Relaxed structures: CsK2Sb

In CsK2Sb, every Sb atom was replaced by As or Bi. Each began in the structure of CsK2Sb, and the atoms and the lattice relaxed within its symmetry.

CsK2Bi (Fm-3m), held on the lattice of CsK2Sb, relaxed in LDA (GPAW):
{"group": "Fm-3m", "cell": {"a": 8.335}, "sites": [["Bi", "4b", 0, 0, 0.5], ["Cs", "4a", 0, 0, 0], ["K", "8c", 0.25, 0.25, 0.25]]}
